Relaxed structures from a DFT study of interstitial Ru in Cu2O (Pn-3m)

They can include metastable forms and reference structures, such as a clean host or a free molecule. Learned potentials proposed many of the starting structures, and made any amorphous part.

A periodic cell (Cu80O40Ru, atomic moments summing to 2 μB), relaxed in r2SCAN:
121
Lattice="4.2466 8.4931 8.4931 8.4931 -4.2466 8.4931 4.2466 8.4931 -8.4931" pbc="T T T"
Cu 6.359 6.528 -4.284
Cu 6.377 10.661 -4.305
O 5.341 5.391 -3.279
O 5.326 9.601 -3.231
Ru 2.551 3.85 -2.278
Cu 6.388 4.346 -2.183
Cu 6.334 8.499 -2.156
Cu 8.529 10.587 -2.158
Cu 8.462 6.384 -2.098
Cu 4.154 6.188 -2.049
O 3.74 2.678 -1.2
O 7.305 7.379 -1.068
O 7.433 11.647 -1.134
Cu 2.298 1.982 -0.207
Cu 4.348 4.159 -0.186
Cu 6.348 10.63 -0.055
Cu 8.457 12.754 -0.083
Cu 6.382 2.129 0.014
Cu 8.461 4.225 -0.02
Cu 6.217 6.339 -0.002
Cu 10.607 6.304 -0.031
Cu 8.377 8.459 -0.043
Cu 10.591 10.581 -0.041
O 1.056 1.184 0.931
O 9.468 13.917 0.917
O 9.539 5.263 1.047
O 9.466 9.53 0.98
O 5.257 9.639 1.042
O 5.314 1.056 1.063
O 5.125 5.311 1.071
Cu 2.1 0.17 2.049
Cu 8.388 6.289 2.048
Cu 12.72 6.439 2.031
Cu 8.445 10.628 2.03
Cu 4.225 2.172 2.052
Cu 8.463 2.16 2.106
Cu 10.591 4.224 2.142
Cu 6.245 4.266 2.1
Cu 4.085 6.411 2.123
Cu 10.493 8.449 2.084
Cu 6.234 8.474 2.074
Cu 6.375 12.746 2.096
Cu 10.499 12.941 2.075
Cu 8.439 14.924 2.066
O 3.162 3.248 3.111
O 7.367 3.218 3.133
O 7.222 7.288 3.066
O 11.634 7.432 3.134
O 7.442 11.676 3.139
O 3.141 -0.863 3.156
O 11.662 3.185 3.22
O 11.532 11.98 3.245
Cu 8.45 8.273 4.004
Cu 10.628 10.613 4.069
Cu 4.279 0.08 4.245
Cu 6.397 2.121 4.238
Cu 4.244 4.206 4.247
Cu 8.486 4.199 4.207
Cu 12.751 4.279 4.22
Cu 6.277 6.242 4.239
Cu 10.652 6.276 4.187
Cu 12.702 8.474 4.23
Cu 6.427 10.531 4.197
Cu 8.547 12.762 4.163
Cu 8.636 -0.079 4.349
Cu 10.731 2.049 4.333
Cu 12.695 12.925 4.302
O 9.79 9.183 4.865
O 5.407 1.035 5.337
O 9.623 5.182 5.261
O 5.339 9.455 5.252
O 13.735 9.546 5.329
O 9.753 0.922 5.406
O 5.318 5.176 5.384
O 13.856 13.87 5.363
Cu 8.782 10.222 5.98
Cu 10.729 8.316 6.195
Cu 8.566 6.258 6.314
Cu 6.423 8.378 6.271
Cu 8.735 -2.055 6.408
Cu 6.429 -0.066 6.393
Cu 6.448 4.12 6.385
Cu 10.667 4.169 6.383
Cu 4.267 6.314 6.378
Cu 12.768 6.377 6.377
Cu 14.84 8.491 6.351
Cu 12.686 10.635 6.37
Cu 14.889 12.74 6.376
Cu 8.684 1.947 6.52
O 7.545 7.385 7.346
O 7.536 3.077 7.446
O 11.612 11.711 7.395
O 15.953 11.66 7.411
O 7.469 -1.133 7.456
O 11.675 3.147 7.518
O 11.713 7.426 7.468
Cu 10.325 0.206 8.357
Cu 6.395 6.401 8.387
Cu 8.467 4.273 8.505
Cu 12.707 4.297 8.494
Cu 10.591 6.426 8.521
Cu 8.549 8.448 8.473
Cu 12.736 8.531 8.519
Cu 14.866 10.642 8.492
Cu 8.004 0.129 8.75
Cu 10.444 2.533 8.8
O 9.451 5.426 9.563
O 13.803 9.596 9.57
O 9.33 1.205 9.745
Cu 12.721 6.441 10.634
Cu 8.407 6.521 10.6
Cu 8.336 2.386 10.723
Cu 10.486 4.367 10.664
Cu 10.637 8.546 10.662
Cu 10.444 0.166 10.841
O 11.532 3.244 11.689
O 11.716 7.512 11.738
Cu 12.671 4.24 12.725
Cu 10.53 2.159 12.785
Cu 10.665 6.429 12.784
Cu 12.754 4.285 16.925

A periodic cell (Cu80O40Ru, charge -2), relaxed in r2SCAN:
121
Lattice="4.2466 8.4931 8.4931 8.4931 -4.2466 8.4931 4.2466 8.4931 -8.4931" pbc="T T T"
Cu 6.45 6.306 -4.296
Cu 6.427 10.609 -4.277
O 5.226 9.568 -3.4
O 5.517 5.076 -3.304
Cu 6.261 8.497 -2.293
Cu 2.217 4.07 -2.057
Cu 6.553 4.122 -2.117
Cu 8.476 6.426 -2.144
Cu 8.406 10.575 -2.069
Cu 6.366 12.693 -2.051
Cu 4.667 5.979 -1.927
O 7.277 7.418 -1.16
O 3.361 3.105 -0.956
O 7.309 11.555 -0.95
O 3.694 6.75 -0.557
Cu 8.344 8.454 -0.069
Cu 6.066 10.455 -0.131
Cu 2.201 2.081 0.033
Cu 6.438 6.266 0.046
Cu 10.632 6.38 0.022
Cu 8.414 12.662 0.031
Cu 6.464 2.13 0.098
Cu 10.563 10.663 0.115
Cu 4.454 4.109 0.171
Cu 8.596 4.302 0.156
O 4.84 9.339 0.672
O 1.033 1.082 1.038
O 9.428 9.495 0.997
O 9.492 13.779 1.023
O 5.375 1.05 1.12
O 9.63 5.395 1.216
O 5.483 5.216 1.253
Cu 6.021 8.463 1.799
Cu 2.128 0.034 2.086
Cu 8.421 6.536 2.066
Cu 12.763 6.454 2.092
Cu 10.584 8.535 2.079
Cu 8.41 10.599 2.065
Cu 10.571 12.769 2.128
Cu 8.537 14.92 2.113
Cu 4.362 2.137 2.211
Cu 10.796 4.32 2.184
Cu 4.29 6.288 2.206
Cu 8.597 2.173 2.282
Cu 2.15 4.159 2.316
Cu 6.586 4.262 2.363
O 7.2 7.629 2.962
O 7.364 11.681 3.132
O 3.176 -0.986 3.201
O 11.869 3.276 3.234
O 11.744 7.563 3.151
O 11.697 11.772 3.2
O 3.369 3.215 3.327
O 7.661 3.253 3.437
Cu 10.676 1.967 3.977
Cu 10.435 6.618 4.032
Cu 8.345 8.602 4.06
Cu 8.588 0.012 4.24
Cu 6.336 6.512 4.18
Cu 6.352 10.615 4.231
Cu 10.629 10.652 4.204
Cu 8.534 12.663 4.165
Cu 12.795 12.824 4.249
Cu 4.25 0.07 4.258
Cu 12.812 8.553 4.283
Cu 6.528 2.184 4.417
Cu 4.459 4.28 4.359
O 9.065 5.7 4.79
Cu 8.95 3.631 4.854
Cu 12.339 3.909 5.189
O 5.288 9.518 5.248
O 9.517 9.541 5.165
O 5.305 1.132 5.327
O 13.86 13.893 5.323
O 9.636 0.96 5.436
O 5.556 5.331 5.399
O 13.903 9.59 5.357
Cu 10.401 5.059 6.122
Cu 12.656 6.411 6.204
Cu 8.302 6.616 6.164
Cu 8.514 -2.134 6.325
Cu 6.396 0.045 6.343
Cu 10.603 8.537 6.27
Cu 14.912 12.77 6.339
Cu 4.371 6.35 6.374
Cu 6.35 8.511 6.371
Cu 8.57 10.56 6.364
Cu 8.198 1.948 6.544
Ru 10.688 2.506 6.461
Cu 12.869 10.639 6.464
Cu 6.522 4.272 6.586
O 7.426 -1.087 7.376
O 11.665 7.527 7.376
O 15.958 11.648 7.361
O 7.398 7.502 7.507
O 11.834 11.681 7.579
O 7.495 3.262 7.766
Cu 12.034 4.456 7.756
Cu 9.462 3.965 8.096
Cu 10.497 6.425 8.386
Cu 8.429 -0.063 8.542
Cu 6.294 6.421 8.51
Cu 4.243 8.479 8.463
Cu 12.717 8.543 8.482
Cu 14.877 10.641 8.467
Cu 8.518 8.511 8.558
Cu 10.829 1.753 8.934
O 9.402 5.36 9.49
O 13.762 9.632 9.54
O 9.44 0.862 9.777
Cu 12.593 6.262 10.386
Cu 10.481 4.299 10.554
Cu 8.401 6.401 10.589
Cu 10.724 8.467 10.621
Cu 14.815 8.588 10.634
Cu 8.448 2.076 10.729
O 11.614 3.215 11.56
O 11.825 7.398 11.639
Cu 12.708 4.234 12.64
Cu 10.642 2.175 12.727
Cu 10.686 6.409 12.704

A periodic cell (Cu80O40Ru, charge -1, atomic moments summing to 1 μB), relaxed in r2SCAN:
121
Lattice="4.2466 8.4931 8.4931 8.4931 -4.2466 8.4931 4.2466 8.4931 -8.4931" pbc="T T T"
Cu 6.498 6.281 -4.327
Cu 6.436 10.597 -4.271
O 5.226 9.585 -3.37
O 5.525 5.098 -3.309
Cu 6.281 8.533 -2.268
Cu 8.491 6.449 -2.16
Cu 2.17 4.068 -2.057
Cu 6.565 4.134 -2.132
Cu 8.427 10.602 -2.08
Cu 6.375 12.733 -2.073
Cu 4.713 6.022 -1.926
O 7.299 7.433 -1.159
O 3.343 3.127 -0.965
O 7.329 11.597 -0.977
O 3.723 6.794 -0.569
Cu 8.375 8.469 -0.071
Cu 6.111 10.498 -0.125
Cu 2.202 2.086 0.032
Cu 6.472 6.269 0.04
Cu 10.653 6.378 0.018
Cu 8.429 12.683 0.026
Cu 6.488 2.138 0.08
Cu 8.633 4.288 0.143
Cu 10.608 10.65 0.065
Cu 4.47 4.094 0.162
O 4.905 9.367 0.683
O 1.054 1.064 1.041
O 9.469 9.517 0.982
O 9.52 13.777 1.028
O 5.397 1.058 1.097
O 5.518 5.196 1.229
O 9.673 5.368 1.212
Cu 6.077 8.466 1.796
Cu 8.444 6.5 2.036
Cu 2.157 0.023 2.084
Cu 12.778 6.436 2.085
Cu 10.611 8.537 2.058
Cu 8.445 10.61 2.061
Cu 10.605 12.763 2.119
Cu 8.57 14.904 2.14
Cu 4.38 2.128 2.198
Cu 10.806 4.295 2.22
Cu 4.343 6.274 2.2
Cu 8.613 2.17 2.293
Cu 2.173 4.136 2.303
Cu 6.633 4.259 2.354
O 7.239 7.595 2.945
O 11.748 7.543 3.133
O 7.384 11.676 3.132
O 3.221 -0.999 3.182
O 11.722 11.755 3.188
O 3.381 3.191 3.321
O 11.884 3.243 3.265
O 7.696 3.257 3.459
Cu 10.692 1.938 3.991
Cu 10.44 6.624 4.037
Cu 8.356 8.603 4.034
Cu 8.584 0.01 4.227
Cu 6.345 6.514 4.173
Cu 6.343 10.617 4.214
Cu 10.629 10.649 4.177
Cu 8.546 12.673 4.158
Cu 12.807 12.817 4.239
Cu 4.26 0.069 4.258
Cu 4.46 4.276 4.344
Cu 12.813 8.542 4.26
Cu 6.521 2.198 4.397
Cu 9.074 3.689 4.785
O 9.091 5.712 4.846
O 9.495 9.567 5.144
Cu 12.343 3.936 5.182
O 5.268 9.531 5.229
O 5.314 1.142 5.32
O 13.892 9.598 5.323
O 13.86 13.894 5.31
O 9.606 0.995 5.429
O 5.535 5.351 5.381
Cu 10.442 5.1 6.171
Cu 12.663 6.453 6.209
Cu 8.3 6.642 6.19
Cu 10.581 8.562 6.25
Cu 8.508 -2.113 6.311
Cu 8.538 10.586 6.338
Cu 14.911 12.777 6.335
Cu 6.38 0.052 6.354
Cu 4.357 6.365 6.37
Cu 6.328 8.526 6.356
Cu 12.867 10.65 6.434
Cu 8.246 1.973 6.492
Ru 10.743 2.49 6.483
Cu 6.511 4.289 6.546
O 7.433 -1.066 7.377
O 11.658 7.568 7.361
O 15.953 11.659 7.368
O 7.376 7.538 7.508
O 11.848 11.694 7.561
O 7.516 3.254 7.677
Cu 12.084 4.509 7.784
Cu 9.455 3.952 8.085
Cu 10.521 6.451 8.384
Cu 8.475 -0.079 8.541
Cu 6.308 6.423 8.51
Cu 4.25 8.475 8.468
Cu 8.514 8.539 8.546
Cu 12.722 8.567 8.474
Cu 14.88 10.634 8.463
Cu 10.864 1.792 8.946
O 9.446 5.348 9.466
O 13.778 9.628 9.552
O 9.487 0.863 9.763
Cu 12.63 6.279 10.387
Cu 10.522 4.284 10.529
Cu 8.447 6.388 10.571
Cu 10.732 8.466 10.601
Cu 14.833 8.565 10.62
Cu 8.478 2.065 10.718
O 11.646 3.19 11.533
O 11.825 7.399 11.627
Cu 12.709 4.224 12.626
Cu 10.646 2.18 12.705
Cu 10.689 6.407 12.695

A periodic cell (Cu80O40Ru, charge +1, atomic moments summing to 3 μB), relaxed in r2SCAN:
121
Lattice="4.2466 8.4931 8.4931 8.4931 -4.2466 8.4931 4.2466 8.4931 -8.4931" pbc="T T T"
Cu 6.413 6.431 -4.205
Cu 4.244 8.477 -4.23
Cu 6.368 10.614 -4.245
O 5.355 9.502 -3.189
O 5.393 5.354 -3.125
Cu 6.435 4.242 -2.101
Cu 2.17 4.278 -2.119
Cu 4.26 6.357 -2.07
Cu 6.422 8.443 -2.13
Cu 6.379 12.668 -2.122
Cu 8.695 6.384 -2.003
Cu 8.536 10.565 -2.012
O 3.211 3.214 -1.035
O 7.505 7.44 -1.039
O 7.436 11.654 -1.008
Ru 10.927 6.168 -0.31
Cu 8.575 4.271 -0.052
Cu 2.185 2.105 0.013
Cu 6.408 2.171 0.028
Cu 4.295 4.263 0.015
Cu 6.422 6.38 -0.005
Cu 6.287 10.628 0.01
Cu 8.462 12.765 0.048
Cu 10.388 8.417 0.189
Cu 8.058 8.755 0.189
Cu 10.468 10.877 0.187
O 1.073 1.04 1.018
O 9.642 5.364 0.972
O 5.225 9.521 1.039
O 5.325 1.158 1.113
O 5.377 5.314 1.062
O 9.523 13.847 1.101
O 9.367 9.77 1.238
Cu 12.617 6.39 1.912
Cu 8.599 6.483 2.009
Cu 4.212 2.192 2.148
Cu 8.458 2.153 2.106
Cu 6.401 4.245 2.149
Cu 10.648 4.298 2.08
Cu 4.189 6.302 2.053
Cu 6.319 8.468 2.1
Cu 8.462 14.919 2.145
Cu 2.135 0.065 2.156
Cu 10.576 12.789 2.186
Cu 8.338 10.87 2.278
Cu 10.425 8.747 2.531
O 11.636 7.425 3.102
O 7.487 7.451 3.118
O 3.205 -0.967 3.242
O 3.106 3.24 3.176
O 7.41 3.156 3.234
O 11.63 3.225 3.199
O 11.632 11.692 3.223
O 7.267 11.912 3.344
Cu 4.274 8.22 4.067
Cu 8.484 0.003 4.2
Cu 4.259 4.219 4.214
Cu 6.496 6.283 4.153
Cu 10.64 6.348 4.207
Cu 12.72 8.409 4.212
Cu 6.416 10.522 4.177
Cu 4.3 0.031 4.332
Cu 6.375 2.085 4.328
Cu 10.569 2.151 4.253
Cu 8.51 4.223 4.252
Cu 8.501 8.494 4.266
Cu 10.596 10.633 4.321
Cu 12.735 12.725 4.275
Cu 8.468 12.857 4.359
O 5.588 9.096 4.998
O 5.442 5.203 5.225
O 9.546 1.033 5.3
O 9.601 5.285 5.283
O 13.777 9.446 5.308
O 13.845 13.748 5.32
O 9.553 9.536 5.379
O 5.385 1.004 5.455
Cu 6.578 -0.201 6.217
Cu 4.357 6.228 6.296
Cu 6.549 8.249 6.311
Cu 14.961 12.643 6.309
Cu 8.48 2.046 6.413
Cu 6.426 4.157 6.372
Cu 10.61 4.19 6.366
Cu 8.59 6.319 6.422
Cu 12.769 6.312 6.354
Cu 10.636 8.454 6.4
Cu 8.523 10.637 6.419
Cu 12.765 10.553 6.37
O 7.891 -1.311 6.968
O 16.038 11.543 7.344
O 11.707 7.365 7.421
O 11.752 11.663 7.431
O 7.436 3.113 7.497
O 11.599 3.095 7.466
O 7.568 7.362 7.548
Cu 8.62 -0.195 8.283
Cu 4.338 8.412 8.403
Cu 14.907 10.584 8.426
Cu 10.491 2.039 8.497
Cu 8.467 4.247 8.513
Cu 12.648 4.193 8.498
Cu 10.606 6.355 8.495
Cu 12.734 8.483 8.458
Cu 6.408 6.364 8.559
Cu 8.564 8.522 8.566
O 9.366 0.983 9.515
O 13.749 9.627 9.478
O 9.483 5.364 9.562
Cu 10.507 0.012 10.593
Cu 8.36 2.077 10.614
Cu 10.509 4.234 10.578
Cu 12.673 6.355 10.581
Cu 10.606 8.54 10.641
Cu 14.757 8.627 10.64
Cu 8.472 6.44 10.659
O 11.526 3.067 11.562
O 11.647 7.42 11.662
Cu 10.526 2.026 12.694
Cu 10.6 6.312 12.69
Cu 13.046 5.914 14.554

A periodic cell (Cu80O40Ru, charge +3, atomic moments summing to 1 μB), relaxed in r2SCAN:
121
Lattice="4.2466 8.4931 8.4931 8.4931 -4.2466 8.4931 4.2466 8.4931 -8.4931" pbc="T T T"
Cu 6.409 6.366 -4.213
Cu 4.298 8.535 -4.25
Cu 6.372 10.642 -4.24
O 5.327 5.289 -3.193
O 5.376 9.545 -3.152
Cu 2.175 4.29 -2.182
Cu 6.372 4.207 -2.142
Cu 4.286 6.346 -2.113
Cu 8.484 6.307 -2.149
Cu 6.426 8.474 -2.091
Cu 8.562 10.564 -2.089
Cu 6.422 12.711 -2.144
O 7.447 7.356 -1.053
O 7.471 11.644 -1.082
O 3.156 3.242 -1.039
Cu 6.391 2.125 0.037
Cu 8.438 4.22 0.003
Cu 4.235 4.3 0.003
Cu 6.35 6.354 0.029
Cu 8.48 8.439 0.006
Cu 6.38 10.624 -0.016
Cu 8.508 12.708 -0.002
Cu 12.411 4.387 0.147
Cu 10.614 6.338 0.053
Cu 1.956 2.526 0.191
O 9.503 9.569 1.028
O 9.59 13.785 1.019
O 5.316 1.052 1.068
O 5.264 5.343 1.108
O 9.487 5.291 1.063
O 5.283 9.614 1.056
O 0.969 1.16 1.154
Cu 8.57 14.923 2.046
Cu 4.166 2.108 2.053
Cu 8.433 2.109 2.102
Cu 6.298 4.244 2.149
Cu 10.614 4.273 2.1
Cu 4.175 6.435 2.11
Cu 8.416 6.369 2.094
Cu 6.326 8.517 2.097
Cu 8.454 10.629 2.101
Cu 12.628 6.469 2.222
Cu 10.531 8.58 2.174
Cu 10.556 12.724 2.162
Cu 1.982 0.191 2.456
O 11.761 3.252 3.115
O 3.167 -0.994 3.24
O 7.35 3.145 3.169
O 3.157 3.203 3.151
O 7.368 7.436 3.158
O 7.423 11.686 3.191
O 11.591 7.56 3.271
O 11.555 11.644 3.26
Cu 8.531 0.011 4.233
Cu 10.704 2.15 4.156
Cu 4.234 4.241 4.246
Cu 8.489 4.158 4.185
Cu 6.346 6.349 4.235
Cu 10.623 6.351 4.241
Cu 6.324 10.639 4.222
Cu 8.494 12.735 4.247
Cu 4.306 -0.044 4.324
Cu 6.379 2.059 4.289
Cu 8.453 8.44 4.257
Cu 12.723 8.564 4.305
Cu 10.502 10.566 4.321
Cu 12.676 12.702 4.258
O 9.632 1.098 5.223
O 9.629 5.163 5.212
O 5.321 5.28 5.33
O 5.307 9.513 5.256
O 13.871 9.563 5.322
O 13.791 13.754 5.271
O 5.393 0.977 5.396
O 9.464 9.478 5.397
Cu 6.5 8.316 6.009
Cu 8.562 2.109 6.322
Cu 10.689 4.161 6.324
Cu 8.595 6.253 6.264
Cu 14.853 12.675 6.308
Cu 8.575 -2.21 6.444
Cu 6.464 -0.093 6.445
Cu 6.395 4.19 6.367
Cu 4.316 6.384 6.417
Cu 12.816 6.354 6.407
Cu 10.625 8.457 6.395
Cu 12.797 10.604 6.39
Cu 8.412 10.57 6.451
O 7.534 7.358 7.312
O 7.473 3.114 7.411
O 11.732 3.166 7.448
O 11.749 7.438 7.434
O 11.673 11.636 7.413
O 15.927 11.687 7.422
O 7.525 -1.147 7.528
Cu 6.542 6.016 8.288
Cu 8.85 8.351 8.331
Cu 8.489 4.256 8.436
Cu 10.621 6.399 8.442
Cu 6.384 2.082 8.474
Cu 10.61 2.172 8.508
Cu 12.751 4.278 8.49
Ru 6.382 8.519 8.476
Cu 12.799 8.505 8.497
Cu 14.852 10.613 8.453
Cu 8.499 0.025 8.564
O 9.461 5.418 9.482
O 9.516 1.164 9.589
O 13.82 9.587 9.569
Cu 10.58 0.065 10.622
Cu 10.509 4.35 10.567
Cu 12.725 6.397 10.649
Cu 8.408 6.493 10.551
Cu 14.875 8.521 10.628
Cu 8.417 2.168 10.666
Cu 10.621 8.541 10.678
O 11.577 3.269 11.611
O 11.664 7.446 11.719
Cu 10.596 2.168 12.707
Cu 12.665 4.309 12.667
Cu 10.604 6.355 12.744

A periodic cell (Cu80O40Ru, atomic moments summing to 2 μB), relaxed in r2SCAN:
121
Lattice="4.2466 8.4931 8.4931 8.4931 -4.2466 8.4931 4.2466 8.4931 -8.4931" pbc="T T T"
Cu 6.368 10.626 -4.279
Cu 6.341 6.401 -4.171
O 5.312 9.573 -3.207
O 5.287 5.31 -3.139
Cu 6.348 8.485 -2.152
Cu 6.377 4.238 -2.123
Cu 4.203 6.356 -2.074
Cu 6.371 12.705 -2.137
Cu 8.728 6.442 -2.002
Cu 8.509 10.587 -2.037
O 3.171 3.216 -1.077
O 7.433 7.472 -1.085
O 7.399 11.661 -1.027
Ru 11.022 6.194 -0.399
Cu 8.609 4.336 -0.122
Cu 2.193 2.095 0.009
Cu 6.43 2.185 -0.001
Cu 4.275 4.245 -0.028
Cu 6.377 6.394 -0.047
Cu 6.247 10.653 0.009
Cu 8.433 12.758 0.03
Cu 7.998 8.775 0.147
Cu 10.323 8.371 0.161
Cu 10.448 10.848 0.179
O 9.698 5.408 0.897
O 1.145 0.995 1.041
O 5.363 5.293 1.022
O 5.352 1.151 1.07
O 5.186 9.567 1.065
O 9.465 13.841 1.105
O 9.34 9.743 1.226
Cu 12.668 6.396 1.9
Cu 8.613 6.49 1.933
Cu 10.693 4.36 2.024
Cu 4.185 6.292 2.022
Cu 4.233 2.176 2.107
Cu 8.454 2.178 2.088
Cu 6.389 4.244 2.13
Cu 6.287 8.471 2.081
Cu 2.171 0.012 2.189
Cu 8.267 10.826 2.246
Cu 10.497 12.766 2.186
Cu 8.429 14.936 2.152
Cu 10.435 8.728 2.508
O 3.127 3.225 3.134
O 7.465 7.411 3.052
O 11.66 7.433 3.102
O 7.409 3.173 3.224
O 11.606 3.269 3.188
O 11.543 11.669 3.226
O 3.189 -1.011 3.324
O 7.184 11.866 3.302
Cu 6.473 6.26 4.107
Cu 4.26 8.193 4.059
Cu 8.43 0.048 4.209
Cu 10.546 2.195 4.243
Cu 4.266 4.201 4.197
Cu 8.506 4.238 4.246
Cu 12.725 4.281 4.234
Cu 10.651 6.373 4.205
Cu 8.475 8.432 4.221
Cu 12.702 8.436 4.222
Cu 6.351 10.475 4.16
Cu 6.377 2.097 4.315
Cu 10.517 10.598 4.32
Cu 12.663 12.7 4.256
Cu 8.368 12.817 4.337
Cu 4.287 0.015 4.382
O 5.568 9.045 5.014
O 5.432 5.196 5.209
O 9.518 1.078 5.285
O 9.595 5.308 5.271
O 13.759 9.481 5.305
O 13.777 13.701 5.295
O 5.381 1.037 5.446
O 9.485 9.481 5.365
Cu 6.531 -0.223 6.222
Cu 4.35 6.225 6.281
Cu 6.538 8.211 6.327
Cu 14.949 12.647 6.277
Cu 10.629 0.068 6.357
Cu 8.462 2.077 6.418
Cu 6.409 4.16 6.368
Cu 10.593 4.216 6.37
Cu 8.575 6.309 6.429
Cu 12.734 6.362 6.363
Cu 10.595 8.452 6.41
Cu 8.462 10.607 6.386
Cu 12.757 10.608 6.353
O 7.976 -1.233 6.92
O 16.066 11.583 7.316
O 11.745 11.717 7.415
O 7.41 3.126 7.511
O 11.585 3.132 7.474
O 11.679 7.397 7.456
O 7.552 7.331 7.572
Cu 8.599 -0.191 8.362
Cu 4.381 8.421 8.397
Cu 14.927 10.626 8.386
Cu 10.479 2.077 8.51
Cu 12.63 4.242 8.5
Cu 8.436 4.259 8.534
Cu 10.579 6.383 8.53
Cu 12.721 8.528 8.46
Cu 6.372 6.354 8.581
Cu 8.559 8.508 8.563
O 13.757 9.684 9.445
O 9.367 1.028 9.544
O 9.452 5.375 9.579
Cu 10.497 -0.005 10.574
Cu 8.323 2.088 10.634
Cu 10.482 4.233 10.579
Cu 12.628 6.379 10.623
Cu 10.596 8.536 10.635
Cu 14.716 8.644 10.615
Cu 8.44 6.407 10.713
O 11.52 3.057 11.529
O 11.595 7.43 11.709
Cu 10.513 2.037 12.674
Cu 10.537 6.306 12.714
Cu 13.043 5.884 14.575

A periodic cell (Cu36O18Ru, atomic moments summing to 2 μB), relaxed in r2SCAN:
55
Lattice="0 -4.2466 -8.4931 -8.4931 0 4.2466 -4.2466 8.4931 0" pbc="T T T"
Cu -4.229 4.159 -8.428
O -3.058 1.154 -7.075
Cu -4.197 -2.176 -6.486
Cu -6.407 4.201 -6.41
Cu -1.943 -0.018 -6.2
Cu -4.325 2.136 -6.14
O -5.369 -1.139 -5.474
O -9.897 3.185 -5.399
O -0.902 -1.156 -5.179
O -5.596 3.073 -5.212
Cu -4.307 4.201 -4.473
Cu -6.42 -2.162 -4.356
Cu -4.168 -0.235 -4.412
Cu -8.774 4.272 -4.421
Cu -2.132 -2.208 -4.284
Cu -8.476 -0.167 -4.346
Cu -10.724 2.181 -4.103
O -2.869 0.666 -3.473
O -7.433 1.003 -3.384
O -7.678 5.324 -3.386
Cu -6.075 2.456 -3.305
O -7.416 -3.205 -3.205
Cu -4.433 -2.098 -2.261
Cu -6.345 -0.034 -2.269
Cu -4.088 1.517 -2.302
Cu -8.453 2.06 -2.251
Cu -1.953 -0.261 -2.201
Cu -4.075 6.464 -2.225
Cu -10.64 4.213 -2.106
Cu -8.391 -2.215 -2.022
Ru -4.493 3.937 -1.877
Cu -6.953 4.489 -1.886
O -9.461 3.172 -1.134
O -5.389 -1.094 -1.046
O -5.224 7.285 -0.986
Cu -5.894 1.861 -0.699
O -5.871 3.82 -0.473
Cu -2.977 2.53 -0.373
Cu -4.187 0.001 -0.098
Cu -10.363 1.959 -0.077
Cu -8.289 0.039 -0.038
Cu -10.649 6.209 -0.015
Cu -8.617 4.311 0.06
Cu -6.462 6.458 0.13
Cu -4.454 4.481 0.592
O -7.185 1.31 0.729
O -3.06 1.073 0.943
O -11.668 5.035 1.073
O -7.588 5.399 1.159
Cu -6.476 0.102 1.923
Cu -8.337 2.148 1.948
Cu -10.375 3.993 2.03
Cu -8.78 6.379 2.111
Cu -6.515 4.273 2.164
O -9.492 2.859 3.215

A periodic cell (Cu36O18Ru, charge -1, atomic moments summing to 1 μB), relaxed in r2SCAN:
55
Lattice="0 -4.2466 -8.4931 -8.4931 0 4.2466 -4.2466 8.4931 0" pbc="T T T"
O -3.602 1.109 -7.393
Cu -4.051 -2.094 -6.594
Cu -6.299 4.202 -6.311
Cu -4.487 2.123 -6.146
Cu -2.417 0.225 -6.044
O -5.245 -1.179 -5.491
O -1.11 -1.042 -5.488
O -9.49 2.927 -5.061
O -5.472 3.192 -5.019
Cu -6.234 -2.279 -4.374
Cu -2.117 -2.063 -4.35
Cu -8.464 -0.18 -4.339
Cu -4.39 -0.032 -4.286
Cu -2.433 2.064 -4.179
Cu -8.491 4.21 -4.212
Cu -6.598 2.043 -4.111
Cu -4.258 4.241 -4.112
Cu -10.838 2.171 -4.047
O -7.337 -3.266 -3.25
O -7.486 5.437 -3.288
O -7.644 0.923 -3.09
O -3.532 1.062 -3.086
Cu -8.532 -2.103 -2.373
Cu -4.267 -2.05 -2.152
Cu -2.234 0.03 -2.196
Cu -6.557 4.256 -2.234
Cu -6.442 -0.1 -2.128
Cu -10.669 4.161 -2.072
Cu -4.253 6.294 -2.142
Cu -8.691 1.992 -2.009
Cu -3.7 2.46 -1.581
O -5.556 3.074 -1.299
O -5.338 7.412 -1.169
O -5.265 -1.015 -1.025
O -9.716 3.074 -0.929
Ru -1.574 1.894 -0.388
Cu -6.307 1.869 -0.16
Cu -8.381 -0.263 -0.13
Cu -4.039 0.028 -0.084
Cu -4.898 4.362 -0.062
Cu -6.44 6.402 -0.082
Cu -8.59 4.245 -0.037
Cu -10.521 6.31 -0.002
Cu -2.6 3.947 0.128
O -7.071 0.545 0.875
O -2.896 1.022 0.976
O -7.452 5.291 0.998
O -11.58 5.271 1.1
Cu -8.074 1.688 1.882
Cu -10.376 4.098 1.955
Cu -6.392 4.144 2.015
Cu -6.151 -0.345 2.176
Cu -8.472 6.204 2.233
O -8.926 3.095 2.625
Cu -12.643 8.392 4.142
